Monoclinic TaHfW2N4 from first principles

This crystal was built from TaNbW2N4 (Pmm2; itself made from NbN by substitution) by replacing Nb by Ti, then replacing Ti by Hf, then rearranging the Hf and W atoms into a pattern of space group Cm.

r2SCAN: meta-GGA DFT (VASP), gave the structure
PET-MAD-S 1.6: machine-learned potential, relaxed for itself

Computing times, on virtual CPUs of a shared server
Method | k-points | One run
r2SCAN (VASP) | 7×7×7 | not given
r2SCAN (GPAW) | 7×7×7 | 30 min on 8 CPUs
rSCAN (VASP) | 7×7×7 | not given
PET-MAD-S 1.6 | n/a | under 1 s on 1 CPU
One run is the wall time to compute the 16-atom cell from scratch, at fixed geometry with those k-points, plus any analysis of its bands, orbitals and charges, which differs between methods.

The density of states is a broadened average over interpolated bands, and can be 20% or more from the value at the Fermi level itself.

The crystal is monoclinic (Cm). Its primitive cell in extended XYZ format, in Å:
16
Lattice="-2.9314 -0.0016 -5.0747 2.9314 -0.0016 -5.0747 2.9314 -5.751 -0.0018" pbc="T T T"
N 1.46 -1.426 -4.25
N -1.46 -1.426 -4.25
N 1.485 -4.329 -4.241
N 4.378 -4.329 -4.241
N 0 -1.37 -1.688
N 0 -1.469 -6.757
N 2.931 -4.341 -6.733
N 2.931 -4.314 -1.687
W 4.399 -5.751 -5.918
W 1.464 -5.751 -5.918
W 2.931 -2.883 -3.384
W 2.931 -5.752 -3.395
Ta 1.476 -2.878 -0.839
Ta 1.455 -2.879 -5.913
Hf 0 -2.869 -3.391
Hf 0 -0.014 -8.457

Property | r2SCAN | PET-MAD-S 1.6
Formation energy (eV/atom) | −0.974 | −0.940
Volume per atom (Å³) | 10.69 | 10.64
Bulk modulus (GPa) | n/a | 293
Density of states within 0.4 eV of E_F (states/eV per atom) | 0.25 | n/a

It has no band gap in r2SCAN, and the states at the Fermi level are mainly W d. Local-orbital LDA in the program SIESTA disagrees on the formation energy, giving −1.492 eV/atom.

At 0 K, PET-MAD-S 1.6 finds no imaginary vibration at the zone centre. In r2SCAN another ordering, of space group Pmm2, lies 20 meV/atom lower.